Tetragonal Pt2BC2 from first principles

Pt2BC2 was derived from Ga2BC2 (I4/mmm; itself made from Sc2BC2 by substitution) by replacing Ga by Pt.

How was it computed?
We optimised the atoms and lattice with plane-wave PBEsol in GPAW, keeping the symmetry. For comparison we relaxed it with the machine-learned potential SevenNet-l3i5, r2SCAN (our DFT code) and PBE (our DFT code).

Computing times, on virtual CPUs of a shared Intel Xeon (Granite Rapids) server
Method | k-points | One run
PBEsol (GPAW) | 11×11×11 | not given
PBE (our DFT code) | 11×11×11 | 8.8 s on 1 CPU
r2SCAN (our DFT code) | 11×11×11 | 34 s on 1 CPU
SevenNet-l3i5 | n/a | under 1 s on 1 CPU
One run is the wall time to compute the 5-atom cell from scratch, at fixed geometry with those k-points, plus any analysis of its bands, orbitals and charges, which differs between methods.

A machine-learned potential finds that this structure, once disturbed, distorts and gains at least 278 meV per atom. The density of states is a broadened average over interpolated bands, and can be 20% or more from the value at the Fermi level itself. The formation energy's elemental references include diamond-cubic C.

Where are the atoms?
The crystal is tetragonal (I4/mmm). Its primitive cell in extended XYZ format, in Å:
5
Lattice="0 -3.2101 0 -3.2101 0 0 1.605 -1.605 -5.0104" pbc="T T T"
B 0 0 0
C 0 -3.21 -1.459
C -1.605 -1.605 -3.552
Pt 0 -3.21 -3.587
Pt -1.605 -1.605 -1.423

What does the calculation predict?
Property | PBEsol | SevenNet-l3i5 | r2SCAN | PBE
Formation energy (eV/atom) | 0.953 | 0.949 | 0.925 | 0.930
Volume per atom (Å³) | 10.33 | 10.93 | 10.58 | 10.72
Bulk modulus (GPa) | n/a | 258 | n/a | n/a
Density of states at E_F (states/eV per atom) | 0.36 | n/a | 0.35 | 0.41
Highest phonon at Γ (cm⁻¹) | n/a | 1237 | 1545 | 1504

It has no band gap in PBEsol.

What is known of its stability?
At 0 K, PBE finds it unstable, with imaginary vibration at the zone centre (down to 321i cm⁻¹). In PBEsol it is unstable against its elements.